Relaxed structures: Tl4SiS4

The amount of Cd in Tl4SiS4 was varied, by putting it in place of one Tl atom (site 1 of 4) in cells of 36 and 18 atoms. In each cell the atoms and the lattice relaxed.

Tl4SiS4 (Cc), relaxed in r2SCAN (our DFT code):
{"group": "Cc", "cell": {"a": 12.726, "b": 11.421, "c": 7.665, "beta": 113.56}, "sites": [["S", "4a", 0.021, 0.4331, 0.8836], ["S", "4a", 0.0386, 0.2237, 0.2286], ["S", "4a", 0.1399, 0.1581, 0.8779], ["S", "4a", 0.2844, 0.3548, 0.2393], ["Si", "4a", 0.1198, 0.2917, 0.0553], ["Tl", "4a", 0.1925, 0.3885, 0.5868], ["Tl", "4a", 0.335, 0.129, 0.5103], ["Tl", "4a", 0.4045, 0.2175, 0.0396], ["Tl", "4a", 0.4994, 0.4954, 0.5023]]}

Tl4SiS4 (Cc), relaxed in vdW-DF3-opt2 (Quantum ESPRESSO):
{"group": "Cc", "cell": {"a": 12.538, "b": 11.237, "c": 7.532, "beta": 112.72}, "sites": [["S", "4a", 0.0229, 0.4368, 0.8787], ["S", "4a", 0.0365, 0.223, 0.2331], ["S", "4a", 0.1437, 0.152, 0.8778], ["S", "4a", 0.2872, 0.3556, 0.2408], ["Si", "4a", 0.1201, 0.2914, 0.0544], ["Tl", "4a", 0.196, 0.3864, 0.598], ["Tl", "4a", 0.3287, 0.1267, 0.5025], ["Tl", "4a", 0.4039, 0.2115, 0.0309], ["Tl", "4a", 0.4961, 0.4984, 0.0074]]}

Tl4SiS4 (Cc), relaxed in HSEsol (our DFT code):
{"group": "Cc", "cell": {"a": 12.554, "b": 11.224, "c": 7.582, "beta": 113.82}, "sites": [["S", "4a", 0.018, 0.4354, 0.8842], ["S", "4a", 0.0392, 0.2212, 0.2299], ["S", "4a", 0.1391, 0.1586, 0.8736], ["S", "4a", 0.2857, 0.3558, 0.2412], ["Si", "4a", 0.1193, 0.2922, 0.0548], ["Tl", "4a", 0.0005, 0.0031, 0.9989], ["Tl", "4a", 0.193, 0.3873, 0.5846], ["Tl", "4a", 0.3353, 0.1304, 0.5155], ["Tl", "4a", 0.4049, 0.2181, 0.0411]]}

Cd substituting for Tl (site 1 of 4) in Tl4SiS4 (Cc), 6.25% Cd, spin-polarized, relaxed in r2SCAN (our DFT code):
36
Lattice="-3.4848 -5.5766 -6.9503 -3.3936 5.6121 -7.0171 13.0415 0.0953 0.1253" pbc="T T T"
Tl -3.861 -1.132 -10.992
Si -3.368 2.567 -10.798
Tl 4.79 0.025 -10.586
Tl -0.29 -2.182 -10.424
Tl 0.08 1.486 -10.155
S 2.557 -1.648 -9.517
S -2.81 1.171 -9.269
S -3.158 -3.166 -8.553
S 6.668 -1.691 -8.647
S 0.264 4.088 -8.628
S 3.323 2.522 -8.515
Tl 7.403 1.223 -7.616
Tl 0.796 -4.242 -7.399
Si 8.159 -2.448 -7.334
Si 1.738 3.276 -7.309
Tl 4.464 -3.22 -7.194
Tl -1.974 2.992 -6.996
Tl 3.206 0.057 -6.945
Tl 5.245 4.147 -6.907
Tl -1.452 -1.322 -6.801
S 7.393 -4.178 -6.338
S 0.853 1.701 -6.2
S 8.68 -0.868 -5.994
S 2.427 4.86 -6.037
S 8.162 3.115 -5.179
S -1.428 -3.924 -5.06
S 5.04 1.646 -4.951
S 1.731 -2.496 -4.923
Tl 5.848 -1.274 -4.044
Si 6.708 2.35 -3.827
Tl 10.259 1.561 -3.695
Tl 1.758 0.171 -3.596
Tl 9.42 -2.329 -3.494
S -0.868 -1.27 -2.954
S 7.515 0.739 -2.673
Cd -0.19 -0.053 -0.592

Cd substituting for Tl (site 1 of 4) in Tl4SiS4 (Cc), 6.25% Cd, spin-polarized, relaxed in PBEsol (our DFT code) (doubtful):
36
Lattice="-3.4624 -5.4645 -6.7524 -3.4241 5.5102 -6.7997 12.9362 0.0332 0.1808" pbc="T T T"
S -4.83 1.55 -11.655
Tl -3.753 -1.177 -10.571
Si -3.404 2.528 -10.41
Tl 4.756 0.005 -10.248
Tl -0.264 -2.117 -9.99
Tl -0.013 1.411 -9.665
S 2.544 -1.632 -9.178
S -2.861 1.29 -8.743
S 6.642 -1.76 -8.479
S 0.241 4.075 -8.391
S -3.072 -3.139 -8.254
S 3.224 2.391 -8.301
Tl 7.248 1.132 -7.401
Tl 0.797 -4.131 -7.123
Si 8.071 -2.489 -7.081
Si 1.682 3.194 -7.07
Tl 4.411 -3.188 -6.976
Tl 3.107 -0.008 -6.676
Tl -1.93 3.22 -6.695
Tl 5.166 3.994 -6.711
Tl -1.471 -1.279 -6.46
S 7.248 -4.21 -6.105
S 0.693 1.624 -6.019
S 2.415 4.747 -5.785
S 8.522 -0.892 -5.737
S 8.036 3.039 -5.108
S 4.921 1.563 -4.78
S 1.756 -2.483 -4.735
Tl 5.765 -1.328 -3.97
Tl 10.138 1.459 -3.739
Si 6.634 2.247 -3.708
Tl 1.744 0.212 -3.472
Tl 9.319 -2.351 -3.305
S -0.939 -1.142 -2.997
S 7.472 0.63 -2.588
Cd -0.307 -0.111 -0.655

Cd substituting for Tl (site 1 of 4) in Tl4SiS4 (Cc), 6.25% Cd, spin-polarized, relaxed in HSEsol (our DFT code):
36
Lattice="-3.4568 -5.4815 -6.8434 -3.3676 5.5117 -6.9047 12.9355 0.0922 0.1251" pbc="T T T"
Tl -3.752 -1.137 -10.766
Si -3.348 2.537 -10.61
Tl 4.757 0.031 -10.442
Tl -0.223 -2.127 -10.187
Tl 0.033 1.441 -9.883
S 2.573 -1.616 -9.355
S -2.829 1.234 -9.003
S 6.635 -1.673 -8.567
S 0.265 4.042 -8.484
S -3.101 -3.134 -8.401
S 3.285 2.444 -8.404
Tl 7.306 1.18 -7.506
Tl 0.804 -4.157 -7.227
Si 8.09 -2.431 -7.229
Si 1.725 3.201 -7.184
Tl 4.439 -3.164 -7.121
Tl 3.178 0.038 -6.82
Tl -1.944 3.067 -6.843
Tl 5.188 4.039 -6.827
Tl -1.461 -1.297 -6.642
S 7.307 -4.16 -6.27
S 0.817 1.62 -6.123
S 8.574 -0.862 -5.883
S 2.432 4.755 -5.908
S 8.078 3.074 -5.153
S -1.403 -3.897 -4.97
S 4.975 1.611 -4.863
S 1.748 -2.473 -4.814
Tl 5.784 -1.272 -3.977
Si 6.665 2.295 -3.782
Tl 10.176 1.562 -3.736
Tl 1.76 0.202 -3.562
Tl 9.348 -2.299 -3.424
S -0.902 -1.163 -3.028
S 7.494 0.692 -2.66
Cd -0.272 -0.093 -0.689

Cd substituting for Tl (site 1 of 4) in Tl4SiS4 (Cc), 6.25% Cd, spin-polarized, relaxed in HSE06 (our DFT code):
36
Lattice="-3.5084 -5.6928 -7.0334 -3.4019 5.7174 -7.0989 13.3034 0.1123 0.0277" pbc="T T T"
Tl -3.723 -1.088 -10.951
Tl 4.924 -0.054 -10.956
Si -3.351 2.666 -10.884
Tl -0.079 -2.303 -10.535
Tl 0.037 1.547 -9.994
S 2.759 -1.69 -9.78
S -2.887 1.439 -9.197
S 6.991 -1.741 -8.96
S 0.351 4.245 -8.661
S -3.136 -3.286 -8.649
S 3.397 2.639 -8.64
Tl 7.596 1.118 -7.704
Si 8.392 -2.583 -7.594
Tl 4.695 -3.142 -7.528
Si 1.82 3.354 -7.391
Tl 0.961 -4.36 -7.308
Tl 3.276 0.166 -7.147
Tl -1.949 3.335 -7.025
Tl 5.321 4.199 -7.025
Tl -1.508 -1.469 -6.809
S 7.557 -4.344 -6.725
S 0.924 1.728 -6.378
S 8.857 -1.075 -6.156
S 2.55 4.86 -6.058
S 8.32 3.138 -5.379
S -1.339 -4.037 -5.056
S 5.192 1.678 -5.058
S 1.819 -2.595 -4.859
Tl 5.957 -1.227 -4.01
Si 6.889 2.394 -3.991
Tl 10.449 1.636 -3.938
Tl 1.793 0.154 -3.748
Tl 9.699 -2.473 -3.642
S -0.919 -1.207 -3.232
S 7.732 0.818 -2.831
Cd -0.33 -0.08 -0.884

Cd substituting for Tl (site 1 of 4) in Tl4SiS4 (Cc), 12.5% Cd, relaxed in r2SCAN (our DFT code):
18
Lattice="-3.1002 -0.1402 6.7611 6.5912 -5.436 0.1876 6.7625 5.6224 0.0349" pbc="T T T"
Tl 8.303 3.094 0.103
Tl 8.656 -1.304 0.368
S 11.02 1.414 0.56
S 5.731 -0.958 1.094
S 5.337 2.932 1.84
S 2.125 1.568 1.95
Tl 3.074 -1.242 3.017
Tl -1.181 0.002 2.951
Si 3.688 2.447 3.096
Tl 7.123 1.349 3.597
Tl 6.74 -2.247 3.656
S 9.521 -1.118 4.006
S 4.278 1.122 4.67
S 0.681 -1.741 5.109
S 3.836 -3.251 5.392
Tl 1.376 1.088 6.213
Si 2.099 -2.613 6.446
Cd 10.016 -0.09 6.422

Cd substituting for Tl (site 1 of 4) in Tl4SiS4 (Cc), 12.5% Cd, relaxed in PBEsol (our DFT code):
18
Lattice="-3.0469 -0.1364 6.578 6.4983 -5.3878 0.1899 6.6231 5.5185 0.0243" pbc="T T T"
Tl 8.157 3.128 0.118
Tl 8.561 -1.355 0.371
S 10.721 1.37 0.534
S 5.675 -0.919 1.087
S 5.303 2.821 1.773
S 2.068 1.463 1.867
Tl -1.119 0.007 2.819
Tl 3.062 -1.272 2.938
Si 3.624 2.37 3.009
Tl 6.634 -2.27 3.575
Tl 6.972 1.234 3.608
S 9.364 -1.106 3.819
S 4.168 1.094 4.645
S 0.674 -1.681 4.912
S 3.795 -3.259 5.225
Tl 1.321 1.081 6.017
Cd 9.763 -0.145 6.245
Si 2.068 -2.572 6.27

Cd substituting for Tl (site 1 of 4) in Tl4SiS4 (Cc), 12.5% Cd, relaxed in vdW-DF3-opt2 (Quantum ESPRESSO):
18
Lattice="-3.054 -0.1292 6.6311 6.5268 -5.4118 0.1912 6.6681 5.5632 0.0451" pbc="T T T"
Tl 8.185 3.003 0.136
Tl 8.608 -1.276 0.39
S 10.835 1.389 0.606
S 5.681 -0.892 1.101
S 5.293 2.906 1.763
S 2.062 1.513 1.871
Tl 3.034 -1.272 2.921
Tl -1.145 0.027 2.932
Si 3.642 2.387 3.031
Tl 7.095 1.311 3.515
Tl 6.637 -2.236 3.621
S 9.411 -1.139 3.96
S 4.243 1.035 4.602
S 0.654 -1.702 4.986
S 3.825 -3.237 5.277
Tl 1.338 1.107 6.039
Si 2.087 -2.568 6.338
Cd 9.92 -0.122 6.398

Cd substituting for Tl (site 1 of 4) in Tl4SiS4 (Cc), 12.5% Cd, relaxed in HSE06 (our DFT code):
18
Lattice="-3.1912 -0.1369 6.9496 6.6789 -5.4809 0.1408 6.8921 5.716 0.0091" pbc="T T T"
S 11.198 1.411 0.347
Tl 8.719 -1.361 0.354
S 5.797 -1.113 1.12
S 2.223 1.616 2.028
S 5.441 2.957 1.95
Tl 5.399 -5.485 2.995
Tl 3.137 -1.155 3.215
Si 3.749 2.558 3.171
Tl 6.912 -2.328 3.693
Tl 7.111 1.389 3.83
S 9.635 -1.013 3.879
S 4.266 1.33 4.837
S 0.72 -1.731 5.233
S 3.848 -3.274 5.522
Cd 10.081 -0.045 6.307
Tl 1.395 1.054 6.544
Si 2.091 -2.673 6.566
Tl 5.342 3.163 6.97
